Relaxed structures: MgCdTe2

Films of MgCdTe2 with (110) faces were cut to different thicknesses. Each has the bulk's composition, and bare surfaces. The in-plane lattice was held at the bulk's, and all atoms relaxed.

The (110) surface of MgCdTe2 (I-42d), 11.4 Å film, relaxed in PBEsol (VASP):
20
Lattice="7.926 -0.0001 0 -2.6604 7.4662 0 0 0 22.171" pbc="T T F"
Te 2.704 0.92 6.328
Te 5.299 4.634 6.293
Mg 2.93 3.53 7.097
Cd -2.342 7.255 7.091
Mg 3.84 0.092 8.709
Cd 6.445 3.829 8.708
Te 6.479 1.002 8.841
Te 1.189 4.767 8.807
Mg 7.829 0.068 11.085
Te 2.557 0.976 11.063
Cd 2.53 3.806 11.085
Te 5.205 4.73 11.108
Te 6.496 1.026 13.33
Te 1.174 4.746 13.364
Cd 3.822 0.11 13.463
Mg 6.468 3.818 13.462
Mg 2.924 3.522 15.074
Cd -2.354 7.237 15.08
Te 5.307 4.61 15.843
Te 2.679 0.919 15.878
